Relaxed structures from a DFT study of Ni on Ti's site in BaTiO3 (P4mm)

They can include metastable forms and reference structures, such as a clean host or a free molecule. Learned potentials proposed many of the starting structures, and made any amorphous part.

A periodic cell (Ba26NiO78Ti25, charge -1, atomic moments summing to 1 μB), relaxed in r2SCAN:
130
Lattice="11.9159 3.972 0 0 11.9159 -4.1134 3.972 0 12.3402" pbc="T T T"
Ti 5.934 9.93 -2.159
Ti 9.915 9.925 -2.156
Ti 1.967 9.954 -2.166
Ti 9.91 13.901 -2.16
O 5.939 7.945 -2.006
O 1.972 7.965 -2.015
O 3.959 9.937 -2.007
O 7.93 9.933 -2.005
O 11.902 9.937 -2.01
O 1.97 11.932 -2.045
O 5.938 11.917 -2.003
O 9.915 11.919 -2.003
O 7.92 13.903 -2.012
O 11.9 13.907 -2.009
O 1.974 1.985 -0.122
Ba 3.923 3.938 -0.016
Ba 7.926 3.968 -0.03
Ba 3.949 7.943 -0.035
Ba 7.928 7.941 -0.031
Ba 11.932 7.91 -0.013
Ba 3.938 11.94 -0.043
Ba 7.921 11.923 -0.029
Ba 11.907 11.917 -0.033
O 5.946 1.984 0.109
O 1.971 5.963 0.105
O 5.939 5.952 0.111
O 9.911 5.955 0.103
O 1.973 9.941 0.109
O 5.939 9.93 0.109
O 9.918 9.928 0.11
O 9.921 13.904 0.107
Ti 1.967 5.925 1.949
Ti 9.932 5.954 1.949
Ti 9.914 9.927 1.949
Ti 9.916 13.902 1.95
Ni 1.968 1.984 2.01
Ti 5.911 1.982 1.955
Ti 5.935 5.951 1.951
Ti 1.969 9.928 1.955
Ti 5.936 9.93 1.952
O 3.938 1.985 2.069
O 1.972 3.957 2.07
O 5.94 3.971 2.107
O 9.918 3.971 2.107
O 3.963 5.951 2.103
O 7.946 5.954 2.097
O 11.925 5.957 2.066
O 1.974 7.933 2.1
O 5.944 7.938 2.099
O 9.922 7.941 2.106
O 3.959 9.924 2.102
O 7.932 9.926 2.099
O 11.904 9.924 2.105
O 5.944 11.908 2.101
O 9.921 11.913 2.102
O 11.908 13.898 2.1
Ba 3.938 3.944 4.071
Ba 7.922 3.966 4.081
Ba 11.921 3.993 4.064
Ba 3.953 7.937 4.079
Ba 7.929 7.937 4.075
Ba 11.92 7.919 4.066
Ba 3.972 11.924 4.09
Ba 7.918 11.927 4.081
Ba 11.906 11.909 4.08
O 5.931 1.985 4.235
O 5.941 5.952 4.216
O 9.925 5.955 4.218
O 5.943 9.912 4.209
O 9.919 9.924 4.222
O 13.888 9.915 4.222
O 9.934 13.899 4.212
O 13.89 13.895 4.225
O 1.968 1.984 4.279
Ti 5.934 1.985 6.103
Ti 5.936 5.956 6.062
Ti 9.914 5.954 6.065
Ti 13.881 5.954 6.096
Ti 5.94 9.933 6.057
Ti 9.909 9.928 6.062
Ti 13.883 9.92 6.07
Ti 9.907 13.896 6.059
Ti 13.886 13.902 6.068
O 3.959 1.984 6.232
O 7.939 1.984 6.208
O 5.944 3.974 6.215
O 9.918 3.97 6.215
O 13.888 3.96 6.235
O 3.957 5.953 6.215
O 7.932 5.953 6.209
O 11.891 5.955 6.232
O 5.944 7.934 6.21
O 9.915 7.94 6.218
O 13.885 7.948 6.238
O 3.959 9.924 6.215
O 7.934 9.923 6.211
O 11.904 9.926 6.219
O 5.945 11.884 6.179
O 9.921 11.91 6.216
O 13.889 11.909 6.22
O 11.912 13.898 6.219
Ba 3.971 3.958 8.204
Ba 7.914 3.955 8.196
Ba 11.898 3.966 8.199
Ba 3.96 7.946 8.194
Ba 7.924 7.944 8.191
Ba 11.894 7.943 8.202
Ba 7.896 11.944 8.212
Ba 11.897 11.916 8.199
O 5.948 1.984 8.32
O 5.943 5.973 8.326
O 9.908 5.954 8.339
O 13.869 5.956 8.332
O 5.944 9.926 8.329
O 9.913 9.931 8.341
O 13.887 9.931 8.342
O 13.889 13.901 8.339
Ti 9.908 5.949 10.182
Ti 5.941 5.956 10.173
Ti 13.889 5.955 10.179
O 3.929 1.985 10.294
Ti 5.94 1.984 10.273
O 7.962 1.983 10.293
O 5.944 4.004 10.293
O 9.916 3.969 10.331
O 13.886 3.969 10.332
O 7.929 5.963 10.331
O 11.893 5.957 10.333
O 13.885 7.946 10.334
Ba 3.989 0.03 12.328

A periodic cell (Ba12NiO36Ti11, charge -1, atomic moments summing to 1 μB), relaxed in r2SCAN:
60
Lattice="-3.972 -7.944 -4.1134 3.972 -7.944 4.1134 -7.944 3.972 4.1134" pbc="T T T"
Ti -5.918 -5.937 -2.14
O -1.953 -11.881 -1.989
O -3.935 -9.898 -1.993
O -5.962 -7.925 -1.996
O -1.962 -7.903 -2
O -7.963 -5.915 -1.987
O -4.073 -5.919 -1.979
O -1.961 -3.96 -2.006
Ba -3.954 -11.877 -0.018
Ba -7.922 -7.907 -0.016
Ba -3.955 -7.91 -0.038
Ba -3.952 -3.953 -0.03
Ba -7.958 -3.903 0.018
O -1.998 -13.866 0.11
O -5.932 -9.898 0.148
O -1.96 -9.889 0.124
O -9.913 -5.931 0.135
O -5.957 -5.929 0.135
O -1.963 -5.927 0.073
O -5.913 -1.952 0.105
O -1.958 -1.959 0.108
Ti -5.937 -9.879 1.991
Ti -1.966 -9.917 1.979
Ti -9.932 -5.905 1.989
Ti -5.965 -5.905 1.978
Ti -1.989 -5.943 1.955
Ti -1.996 -1.963 1.954
Ti -5.965 -1.94 1.967
O -5.941 -11.889 2.126
O -1.996 -11.859 2.116
O -7.91 -9.898 2.125
O -3.945 -9.884 2.118
O 0.023 -9.905 2.111
O -5.932 -7.918 2.124
O -1.951 -7.888 2.107
O 2.015 -7.926 2.125
O -7.906 -5.927 2.131
O -3.921 -5.941 2.098
O 0.038 -5.93 2.1
O -5.897 -3.963 2.126
O -1.945 -3.942 2.111
Ni -9.908 -1.955 2.075
O -7.807 -1.964 2.13
O -3.907 -1.972 2.126
O -5.909 0.031 2.123
Ba -7.9 -11.837 4.138
Ba -7.893 -7.95 4.134
Ba -3.979 -7.94 4.131
Ba 0.017 -7.918 4.099
Ba -7.924 -3.932 4.088
Ba -3.944 -3.945 4.101
Ba -7.936 0.017 4.085
O -5.926 -5.925 4.235
O -1.962 -5.921 4.223
O -5.93 -9.898 4.263
O -5.906 -1.953 4.253
Ti -5.92 -5.935 6.092
Ti -1.944 -5.914 6.081
Ti -5.94 -1.945 6.098
O -3.954 -5.933 6.239

A periodic cell (Ba12NiO36Ti11), relaxed in HSE06:
60
Lattice="-3.972 -7.944 -4.1134 3.972 -7.944 4.1134 -7.944 3.972 4.1134" pbc="T T T"
Ba -3.936 -7.902 -4.077
Ti -6.077 -5.964 -2.168
O -1.97 -11.87 -2.008
O -3.939 -9.93 -2.004
O -5.944 -7.947 -2
O -1.962 -7.811 -2.011
O -7.886 -5.958 -2.016
O -3.829 -5.947 -2.012
O -1.962 -3.945 -1.996
Ba -3.967 -7.922 -0.095
Ba -3.997 -3.996 -0.066
Ba -8.027 -3.944 0.001
O -1.988 -13.907 0.132
O -5.967 -9.941 0.103
O -1.987 -9.932 0.113
O -9.926 -5.969 0.134
O -5.961 -5.969 0.112
O -1.97 -5.95 0.119
O -5.97 -1.994 0.127
O -1.986 -1.988 0.127
Ti -6.018 -9.951 1.88
Ti -2.064 -9.949 1.919
Ti -9.985 -6.079 1.945
Ti -6.034 -5.983 1.917
Ti -2.063 -5.983 1.928
Ti -6.023 -2.012 1.925
Ti -2.043 -2.001 1.92
O -5.939 -11.905 2.103
O -1.968 -11.917 2.104
O -7.907 -9.933 2.1
O -3.952 -9.937 2.087
O 0.027 -9.931 2.102
O -5.948 -7.958 2.094
O -1.974 -7.951 2.093
O 2.004 -7.935 2.117
O -7.917 -5.959 2.101
O -3.939 -5.972 2.085
O 0.042 -5.965 2.11
O -5.951 -3.985 2.097
O -1.977 -3.975 2.103
Ni -9.932 -1.995 2.053
O -7.913 -1.974 2.109
O -3.961 -1.99 2.092
O -5.946 0.01 2.111
Ba -7.983 -3.984 4.041
Ba -4.011 -4.001 4.044
Ba -7.926 -8.021 4.116
Ba -4.031 -7.99 4.073
Ba -0.046 -7.963 4.067
Ba -0.04 -4 4.061
Ba -7.973 -0.033 4.066
Ba -4.01 -0.027 4.054
O -5.958 -5.968 4.248
O -2 -5.964 4.244
O -5.958 -2.009 4.257
O -5.941 -9.917 4.357
Ti -6.042 -6.034 6.051
Ti -2.102 -5.982 6.055
Ti -6.02 -2.102 6.06
O -3.934 -5.952 6.224

A periodic cell (Ba12NiO36Ti11, charge -1, net moment 1 μB), relaxed in HSE06:
60
Lattice="-3.972 -7.944 -4.1134 3.972 -7.944 4.1134 -7.944 3.972 4.1134" pbc="T T T"
Ba -3.973 -7.918 -4.089
Ti -6.024 -5.961 -2.172
O -1.967 -11.912 -1.999
O -3.927 -9.941 -2.004
O -5.941 -7.937 -1.996
O -1.975 -7.933 -2.042
O -7.884 -5.966 -2.006
O -3.889 -5.971 -2.04
O -1.975 -3.996 -2.032
Ba -3.995 -7.95 -0.073
Ba -3.964 -4.006 -0.072
Ba -0.056 -3.989 -0.055
Ba -8.009 -3.952 -0.026
O -1.984 -13.904 0.132
O -5.956 -9.932 0.081
O -1.954 -9.93 0.12
O -9.926 -5.976 0.129
O -5.949 -5.938 0.12
O -5.959 -1.998 0.127
O -1.982 -5.971 0.191
O -1.98 -2.004 0.177
Ti -2.06 -9.939 1.928
Ti -9.983 -5.974 1.935
Ti -6.02 -5.994 1.926
Ti -6.017 -2.017 1.924
Ti -2.064 -5.988 1.975
Ni -9.935 -1.998 2.02
Ti -2.047 -2.011 2.003
O -1.95 -11.92 2.109
Ti -6.06 -9.961 2.058
O -3.89 -9.938 2.057
O 0.059 -9.934 2.122
O -1.959 -7.954 2.128
O 2.005 -7.955 2.122
O -5.953 -7.899 2.063
O -7.91 -5.951 2.097
O -3.953 -5.96 2.126
O 0.038 -5.963 2.134
O -1.978 -3.978 2.137
O -5.957 -3.947 2.119
O -7.962 -1.99 2.067
O -3.97 -1.989 2.11
O -5.953 -0.013 2.12
O -5.947 -9.936 3.931
Ba -7.995 -3.968 4.04
Ba -7.937 -7.997 4.118
Ba -4.045 -7.996 4.088
Ba -0.011 -7.965 4.089
Ba -3.996 -3.963 4.077
Ba -0.045 -3.959 4.086
Ba -3.985 -0.029 4.071
O -1.99 -5.993 4.247
O -5.963 -5.956 4.25
O -5.997 -1.993 4.252
Ti -6.03 -5.969 6.051
Ti -2.074 -5.979 6.052
Ti -6.038 -1.997 6.056
O -3.935 -5.974 6.225
O -1.978 -4.016 6.18
O -3.968 -1.995 6.175

A periodic cell (Ba12NiO36Ti11, charge -2, net moment 2 μB), relaxed in HSE06:
60
Lattice="-3.972 -7.944 -4.1134 3.972 -7.944 4.1134 -7.944 3.972 4.1134" pbc="T T T"
Ti -5.912 -5.956 -2.167
O -1.974 -11.951 -1.987
O -3.946 -9.958 -2
O -1.977 -8.053 -2.02
O -5.971 -7.939 -1.992
O -7.98 -5.952 -1.989
O -4.075 -5.954 -2.015
Ba -3.958 -3.969 -0.051
Ba -3.986 -7.957 -0.043
Ba -7.983 -3.95 -0.027
O -2.007 -13.894 0.13
O -5.947 -9.927 0.07
O -1.961 -9.939 0.133
O -9.931 -5.986 0.117
O -5.964 -5.936 0.132
O -5.935 -1.987 0.116
O -1.99 -5.964 0.153
O -1.979 -1.978 0.167
Ti -1.989 -9.934 1.944
Ti -5.979 -5.956 1.94
Ti -2.006 -5.966 1.948
Ti -9.967 -5.926 1.94
Ti -6.018 -1.991 1.936
Ni -9.935 -1.99 2.03
Ti -2.035 -1.988 2.021
O -5.952 -11.929 2.079
O -2.001 -11.896 2.122
O 1.989 -11.808 2.102
O -7.946 -9.928 2.074
Ti -5.97 -9.935 2.081
O -3.941 -9.921 2.075
O -0.004 -9.905 2.111
O -5.94 -7.919 2.078
O -1.988 -7.945 2.12
O 1.992 -7.907 2.132
O -7.903 -5.977 2.112
O -3.959 -5.965 2.118
O -0.007 -5.962 2.109
O -5.929 -3.973 2.111
O -1.986 -3.991 2.121
O -7.847 -1.991 2.087
O -3.937 -1.994 2.12
O -5.942 -0.003 2.11
O -5.956 -9.928 3.987
Ba -7.936 -11.901 4.094
Ba -7.918 -7.968 4.089
Ba -4.007 -7.965 4.09
Ba 0.013 -7.95 4.079
Ba -7.955 -3.969 4.06
Ba -3.962 -3.961 4.099
Ba -0.017 -3.958 4.086
Ba -7.97 0.009 4.068
Ba -3.967 -0.015 4.091
O -1.988 -5.98 4.245
O -5.955 -5.929 4.238
O -5.969 -1.986 4.24
Ti -5.952 -5.99 6.063
Ti -1.963 -5.969 6.059
Ti -5.976 -1.982 6.056
O -3.963 -5.937 6.231

A periodic cell (Ba12NiO36Ti11, charge -4, net moment 2 μB), relaxed in HSE06:
60
Lattice="-3.972 -7.944 -4.1134 3.972 -7.944 4.1134 -7.944 3.972 4.1134" pbc="T T T"
Ti -5.915 -5.982 -2.146
O -1.987 -11.92 -2.012
O -3.942 -9.946 -2.003
O -1.975 -8.044 -2.027
O -5.951 -7.912 -2.011
O -7.971 -5.939 -1.993
O -4.045 -5.918 -2.005
Ba -3.948 -7.953 -0.057
Ba -3.925 -3.998 -0.056
O -5.954 -9.911 0.019
Ba -7.971 -3.963 -0.011
O -1.999 -13.886 0.107
O -1.966 -9.935 0.124
O -9.936 -5.974 0.087
O -5.956 -5.936 0.106
O -5.946 -1.99 0.089
O -1.989 -1.965 0.145
O -2.001 -5.951 0.236
Ti -9.938 -5.952 1.94
Ti -1.988 -9.955 1.971
O -5.955 -7.906 2.044
Ti -5.946 -5.987 1.961
Ti -1.995 -5.994 2.027
Ni -9.94 -2.051 2.031
Ti -5.995 -2.03 1.954
Ti -2.016 -2.02 2.045
O -1.978 -11.888 2.11
O 1.999 -11.792 2.09
Ti -5.932 -9.955 2.066
O -3.949 -9.925 2.061
O 0.01 -9.896 2.124
O -1.987 -7.944 2.132
O 1.985 -7.89 2.119
O -7.948 -5.971 2.116
O -5.966 -3.958 2.087
O -1.986 -3.955 2.133
O -7.871 -1.952 2.095
O -3.97 -1.979 2.119
O -5.963 0.027 2.089
O -3.998 -5.96 2.151
O -0.002 -5.956 2.153
O -5.968 -9.911 3.915
Ba -7.926 -11.898 4.102
Ba -7.913 -7.985 4.1
Ba -4.009 -7.991 4.125
Ba 0.024 -7.964 4.097
Ba -7.971 -3.967 4.072
Ba -3.966 -3.971 4.111
Ba 0.011 -3.969 4.086
Ba -7.984 -0.023 4.068
Ba -3.955 -0.024 4.091
O -1.996 -5.962 4.228
O -5.969 -5.927 4.219
O -5.984 -1.984 4.219
Ti -5.955 -5.995 6.079
Ti -1.951 -5.986 6.083
Ti -5.957 -1.997 6.071
O -3.993 -5.92 6.235
O -1.989 -3.976 6.162
O -4.02 -1.975 6.173

A periodic cell (Ba12NiO36Ti11, charge -4, net moment 4 μB), relaxed in HSE06:
60
Lattice="-3.972 -7.944 -4.1134 3.972 -7.944 4.1134 -7.944 3.972 4.1134" pbc="T T T"
Ti -5.915 -5.957 -2.156
O -1.996 -11.933 -1.982
O -3.889 -9.95 -2.033
O -1.975 -8.051 -2.023
O -5.965 -7.928 -2.006
O -7.954 -5.98 -1.997
O -4.073 -5.967 -2.007
Ba -3.969 -7.95 -0.043
Ba -3.953 -3.964 -0.027
Ba -7.973 -3.943 -0.004
O -1.983 -1.971 -0.044
O -2.01 -13.891 0.131
O -5.952 -9.924 0.1
O -1.964 -9.936 0.125
O -9.908 -5.995 0.093
O -5.959 -5.935 0.132
O -5.954 -1.989 0.086
O -1.995 -5.966 0.156
Ti -9.95 -5.934 1.943
Ti -5.977 -1.992 1.94
Ti -2.004 -9.939 1.959
Ti -5.959 -5.981 1.977
Ti -1.972 -5.972 1.967
Ni -9.926 -1.997 2.017
O -1.988 -11.917 2.114
O 1.974 -11.829 2.078
Ti 1.989 -9.973 2.062
Ti -5.949 -9.932 2.076
O -3.872 -9.926 2.085
O -0.017 -9.918 2.1
O -1.979 -7.931 2.114
O 1.951 -7.893 2.113
O -5.938 -7.845 2.099
O -7.923 -5.968 2.109
O -3.962 -5.938 2.125
O -0.047 -5.938 2.127
O -5.953 -3.954 2.111
O -1.993 -3.983 2.106
O -7.862 -1.982 2.088
O -4.052 -1.985 2.102
Ti -1.996 -1.993 2.066
O -5.96 -0.002 2.106
O -5.962 -9.939 4.025
Ba -4.013 -7.96 4.12
Ba 0.016 -7.97 4.087
Ba -7.896 -7.948 4.102
Ba -7.93 -3.973 4.064
Ba -3.984 -3.975 4.096
Ba -0.009 -3.957 4.08
Ba -7.964 -0.003 4.06
Ba -3.964 -0.018 4.08
O -1.98 -5.977 4.224
O -5.964 -5.915 4.233
O -5.988 -1.969 4.238
Ti -1.961 -5.945 6.067
Ti -5.927 -1.983 6.068
O -3.967 -5.952 6.204
O -1.981 -4.074 6.203
O -4.071 -1.987 6.208
Ba -3.961 -3.969 8.205

A periodic cell (Ba12NiO36Ti11, net moment 2 μB), relaxed in HSE06:
60
Lattice="-3.972 -7.944 -4.1134 3.972 -7.944 4.1134 -7.944 3.972 4.1134" pbc="T T T"
Ti -6.127 -5.95 -2.151
O -1.98 -11.881 -2
O -3.959 -9.918 -1.987
O -5.89 -7.869 -1.977
O -1.996 -7.881 -2.042
O -3.729 -5.962 -2.039
O -7.926 -5.945 -2.013
O -1.978 -4.016 -2.031
Ba -3.985 -7.973 0.001
Ba -3.942 -3.961 0.004
Ba -8 -3.935 -0.014
O -1.975 -13.894 0.144
O -5.953 -9.911 0.085
O -1.938 -9.926 0.134
O -9.939 -5.958 0.137
O -5.939 -5.925 0.101
O -5.943 -1.994 0.12
O -1.963 -5.957 0.221
O -1.972 -1.982 0.198
Ti -2.033 -9.933 1.946
Ti -9.931 -5.987 1.931
Ti -5.987 -5.982 1.911
Ti -5.953 -2.009 1.923
Ti -2.037 -5.995 1.99
Ni -9.836 -1.982 2.006
Ti -1.944 -2.019 2.024
O -1.883 -11.959 2.122
Ti -6.066 -9.988 2.058
O -3.864 -9.959 2.061
O -7.941 -9.924 2.07
O 0.072 -9.935 2.132
O -1.954 -7.955 2.133
O -5.953 -7.873 2.06
O 1.998 -7.94 2.12
O -3.955 -5.95 2.118
O -7.943 -5.934 2.085
O -5.956 -3.95 2.11
O -1.978 -3.944 2.148
O -7.947 -1.981 2.062
O -4.01 -1.959 2.116
O -5.966 0.021 2.115
O 0.027 -5.95 2.157
O -5.933 -9.921 3.942
Ba -7.98 -3.959 4.042
Ba -7.939 -7.963 4.066
Ba -4.039 -7.991 4.072
Ba -0.001 -7.977 4.092
Ba -4 -3.951 4.068
Ba -0.036 -3.948 4.09
Ba -7.979 -0.018 4.068
Ba -3.984 -0.039 4.085
O -2.006 -5.981 4.239
O -5.97 -5.948 4.25
O -6.003 -1.981 4.269
Ti -6.027 -5.964 6.04
Ti -2.103 -5.995 6.039
Ti -6.042 -2.012 6.069
O -3.958 -5.963 6.229
O -1.995 -3.99 6.177
Ba -3.98 -3.967 8.214

A periodic cell (Ba12NiO36Ti11, charge -1, net moment 1 μB), relaxed in HSE06:
60
Lattice="-3.972 -7.944 -4.1134 3.972 -7.944 4.1134 -7.944 3.972 4.1134" pbc="T T T"
Ti -5.946 -5.957 -2.176
O -1.977 -11.919 -1.995
O -3.933 -9.929 -1.993
O -1.976 -7.952 -2.027
O -5.952 -7.93 -1.987
O -7.95 -5.959 -2.001
O -4 -5.958 -2.026
O -1.979 -3.966 -2.023
Ba -3.984 -7.953 -0.036
Ba -3.962 -3.975 -0.048
Ba -7.987 -3.947 -0.03
O -1.994 -13.898 0.133
O -5.95 -9.926 0.119
O -1.962 -9.927 0.137
O -9.929 -5.97 0.132
O -1.989 -5.961 0.144
O -5.956 -5.937 0.133
O -5.943 -1.989 0.129
O -1.978 -1.99 0.172
Ti -2.004 -9.934 1.94
Ti -5.979 -5.955 1.934
Ti -2.01 -5.968 1.945
Ti -9.956 -5.949 1.939
Ti -6.007 -1.992 1.934
Ni -9.956 -1.99 1.998
Ti -2.027 -1.991 1.997
O -5.956 -11.936 2.086
O -1.978 -11.909 2.116
O -7.95 -9.929 2.081
Ti -5.986 -9.935 2.055
O -3.936 -9.928 2.084
O 0.026 -9.932 2.116
O -5.951 -7.915 2.088
O -1.973 -7.947 2.118
O 1.993 -7.941 2.121
O -7.922 -5.951 2.111
O -3.955 -5.957 2.115
O 0.006 -5.961 2.114
O -5.943 -3.962 2.119
O -1.974 -3.978 2.128
O -7.904 -1.987 2.081
O -3.947 -1.986 2.12
O -5.949 -0.008 2.117
O -5.96 -9.929 4.024
Ba -7.931 -11.898 4.094
Ba -7.92 -7.969 4.089
Ba -4.012 -7.971 4.087
Ba 0.007 -7.951 4.078
Ba -7.962 -3.965 4.061
Ba -3.964 -3.96 4.092
Ba -0.017 -3.957 4.088
Ba -7.972 0.001 4.066
Ba -3.966 -0.011 4.087
O -1.985 -5.976 4.245
O -5.955 -5.945 4.248
O -5.973 -1.985 4.251
Ti -1.982 -5.969 6.05
Ti -5.964 -5.965 6.053
Ti -5.983 -1.981 6.053
O -3.966 -5.965 6.229

A periodic cell (Ba12NiO36Ti11), relaxed in DD-RSH-CAM:
60
Lattice="-3.972 -7.944 -4.1134 3.972 -7.944 4.1134 -7.944 3.972 4.1134" pbc="T T T"
Ba -3.934 -7.902 -4.073
Ti -6.087 -5.966 -2.168
O -1.974 -11.878 -2.008
O -3.931 -9.927 -2.007
O -5.945 -7.938 -2.004
O -1.959 -7.779 -2.012
O -7.896 -5.959 -2.018
O -3.797 -5.94 -2.011
O -1.961 -3.942 -1.998
Ba -3.961 -7.921 -0.103
Ba -3.987 -4.003 -0.067
Ba -8.03 -3.948 -0.002
O -1.987 -13.909 0.144
O -5.966 -9.941 0.102
O -1.989 -9.935 0.116
O -9.93 -5.969 0.141
O -5.963 -5.97 0.114
O -1.97 -5.952 0.143
O -5.972 -1.994 0.131
O -1.985 -1.988 0.137
Ti -6.015 -9.949 1.872
Ti -2.057 -9.947 1.914
Ti -9.983 -6.09 1.942
Ti -6.029 -5.98 1.913
Ti -2.058 -5.979 1.935
Ti -6.032 -2.01 1.92
Ti -2.048 -2.004 1.919
Ni -9.936 -1.998 2.028
O -5.945 -11.903 2.098
O -1.975 -11.923 2.099
O -7.9 -9.935 2.1
O -3.95 -9.942 2.083
O 0.026 -9.938 2.102
O -5.951 -7.956 2.088
O -1.982 -7.955 2.096
O 2 -7.93 2.117
O -7.918 -5.96 2.092
O -3.943 -5.971 2.085
O 0.043 -5.971 2.119
O -5.956 -3.986 2.091
O -1.977 -3.971 2.107
O -7.909 -1.975 2.105
O -3.951 -1.991 2.094
O -5.951 0.011 2.107
Ba -7.989 -3.977 4.039
Ba -4.012 -3.996 4.047
Ba -7.929 -8.02 4.113
Ba -4.034 -7.987 4.077
Ba -0.041 -7.964 4.071
Ba -0.039 -4 4.058
Ba -7.981 -0.039 4.066
Ba -4.012 -0.028 4.053
O -2.005 -5.967 4.248
O -5.961 -5.97 4.256
O -5.957 -2.011 4.266
O -5.94 -9.915 4.371
Ti -6.038 -6.036 6.047
Ti -2.102 -5.982 6.051
Ti -6.017 -2.104 6.061
O -3.933 -5.951 6.22

A periodic cell (Ba12NiO36Ti11, charge -2, net moment 2 μB), relaxed in DD-RSH-CAM:
60
Lattice="-3.972 -7.944 -4.1134 3.972 -7.944 4.1134 -7.944 3.972 4.1134" pbc="T T T"
Ti -5.918 -5.955 -2.168
O -1.977 -11.951 -1.99
O -3.947 -9.962 -2.002
O -1.978 -8.068 -2.021
O -5.975 -7.938 -1.994
O -7.98 -5.95 -1.991
O -4.088 -5.953 -2.016
Ba -3.957 -3.972 -0.058
Ba -3.988 -7.959 -0.049
Ba -7.979 -3.951 -0.033
O -2.009 -13.894 0.139
O -5.947 -9.926 0.077
O -1.961 -9.941 0.146
O -9.933 -5.991 0.125
O -5.965 -5.936 0.142
O -5.93 -1.989 0.124
O -1.992 -5.966 0.174
O -1.982 -1.977 0.18
Ti -1.99 -9.93 1.944
Ti -5.975 -5.955 1.937
Ti -9.965 -5.931 1.938
Ti -6.012 -1.99 1.934
Ti -2.002 -5.963 1.954
Ni -9.935 -1.989 2.026
Ti -2.033 -1.988 2.025
O -5.951 -11.929 2.077
O -2.003 -11.894 2.117
O 1.988 -11.793 2.102
O -7.946 -9.928 2.073
Ti -5.969 -9.933 2.079
O -3.941 -9.92 2.073
O -0.004 -9.902 2.108
O -5.94 -7.918 2.075
O -1.99 -7.944 2.119
O 1.991 -7.907 2.13
O -7.901 -5.979 2.109
O -3.958 -5.967 2.118
O -0.005 -5.962 2.11
O -5.927 -3.974 2.106
O -1.99 -3.989 2.123
O -7.831 -1.992 2.087
O -3.937 -1.996 2.119
O -5.938 0 2.105
O -5.957 -9.929 3.979
Ba -7.918 -7.965 4.082
Ba -4.005 -7.966 4.086
Ba 0.013 -7.95 4.075
Ba -7.956 -3.967 4.053
Ba -3.96 -3.96 4.096
Ba -0.022 -3.958 4.083
Ba -7.975 0.004 4.061
Ba -3.964 -0.018 4.088
O -5.955 -5.924 4.246
O -1.988 -5.981 4.255
O -5.967 -1.987 4.252
Ti -5.952 -5.984 6.06
Ti -1.965 -5.967 6.058
Ti -5.975 -1.982 6.055
O -3.96 -5.935 6.229
Ba -3.969 -3.961 8.203

A periodic cell (Ba12NiO36Ti11, charge -4, net moment 2 μB), relaxed in DD-RSH-CAM:
60
Lattice="-3.972 -7.944 -4.1134 3.972 -7.944 4.1134 -7.944 3.972 4.1134" pbc="T T T"
Ti -5.923 -5.957 -2.138
O -1.991 -11.924 -2.02
O -3.94 -9.945 -1.992
O -1.98 -8.037 -2.038
O -5.958 -7.92 -2.012
O -7.973 -5.957 -1.992
O -4.044 -5.954 -2.009
Ba -3.954 -7.949 -0.058
O -5.96 -9.919 0.034
Ba -7.964 -3.955 -0.011
Ba -3.936 -3.983 -0.049
O -2.006 -13.893 0.126
O -1.972 -9.932 0.131
O -9.937 -5.975 0.103
O -5.963 -5.937 0.108
O -5.945 -1.988 0.095
O -1.994 -5.959 0.21
O -1.991 -1.978 0.158
Ti -9.929 -5.943 1.948
Ti -5.988 -2.004 1.95
Ti -1.996 -9.933 1.978
O -5.959 -7.913 2.048
Ti -5.934 -5.974 1.958
Ti -1.996 -5.982 2.018
Ni -9.937 -1.983 2.04
Ti -2.013 -2.007 2.046
O -1.975 -11.912 2.098
O 1.992 -11.824 2.083
Ti -5.927 -9.931 2.066
O -3.948 -9.933 2.071
O 0.03 -9.917 2.129
O -1.973 -7.948 2.118
O 1.982 -7.916 2.099
O -7.962 -5.975 2.119
O -3.99 -5.959 2.143
O -5.96 -3.955 2.085
O -1.983 -3.956 2.121
O -7.871 -1.983 2.092
O -3.973 -1.985 2.124
O -5.96 0.007 2.08
O 0.009 -5.955 2.154
O -5.968 -9.93 3.939
Ba -7.933 -11.898 4.103
Ba -7.931 -7.973 4.089
Ba -3.998 -7.98 4.111
Ba 0.03 -7.958 4.091
Ba -7.969 -3.962 4.063
Ba -3.957 -3.956 4.105
Ba 0.01 -3.96 4.081
Ba -7.973 -0.008 4.075
Ba -3.953 -0.015 4.095
O -1.998 -5.973 4.225
O -5.968 -5.936 4.228
O -5.983 -1.982 4.233
Ti -5.957 -5.986 6.071
Ti -1.955 -5.961 6.074
Ti -5.956 -1.993 6.069
O -3.999 -5.939 6.238
O -1.988 -3.998 6.157
O -4.036 -1.984 6.191

A periodic cell (Ba12NiO36Ti11, charge -4, net moment 4 μB), relaxed in DD-RSH-CAM:
60
Lattice="-3.972 -7.944 -4.1134 3.972 -7.944 4.1134 -7.944 3.972 4.1134" pbc="T T T"
Ti -5.915 -5.962 -2.155
O -2.018 -11.943 -1.981
O -3.963 -9.949 -1.993
O -1.994 -8.069 -2.007
O -5.973 -7.939 -1.999
O -7.961 -5.957 -2.001
O -4.086 -5.968 -2.018
Ba -3.968 -11.89 -0.015
O -5.958 -9.922 0.014
Ba -3.958 -7.968 -0.037
Ba -3.961 -3.961 -0.043
Ba -7.964 -3.938 -0.01
O -2.013 -13.909 0.129
O -1.942 -9.942 0.139
O -9.939 -5.986 0.147
O -5.964 -5.96 0.095
O -1.987 -5.949 0.173
O -1.973 -1.973 0.17
Ti -5.94 -5.961 1.927
Ti -1.997 -9.945 2.048
Ti -1.97 -5.979 1.972
Ti -9.933 -5.938 1.974
Ni -9.931 -1.988 2.02
Ti -5.995 -1.99 2.022
Ti -2.01 -2.001 2.048
O -1.98 -11.936 2.092
O 1.98 -11.793 2.109
Ti -5.954 -9.926 2.085
O -3.863 -9.921 2.059
O 0.031 -9.906 2.101
O -1.971 -7.906 2.096
O 1.95 -7.908 2.13
O -5.944 -7.843 2.087
O -7.949 -5.985 2.095
O -3.957 -5.954 2.107
O -0.043 -5.943 2.123
O -5.943 -4.073 2.085
O -1.993 -3.962 2.118
O -7.875 -1.992 2.069
O -3.931 -1.99 2.105
O -5.955 0.097 2.09
O -5.967 -9.929 4.017
O -1.95 -9.936 4.04
Ba -7.925 -11.911 4.094
Ba -3.987 -7.981 4.109
Ba 0 -7.968 4.091
Ba -7.924 -7.947 4.091
Ba -7.963 -3.988 4.059
Ba -3.962 -3.973 4.096
Ba -7.965 0.009 4.06
Ba -3.966 0.001 4.087
O -1.994 -5.954 4.214
O -5.954 -5.93 4.249
O -5.988 -1.985 4.248
Ti -5.952 -5.981 6.074
Ti -1.952 -5.955 6.052
Ti -5.941 -1.987 6.071
O -3.993 -5.929 6.226
O -1.989 -4.067 6.201
O -4.093 -1.983 6.198
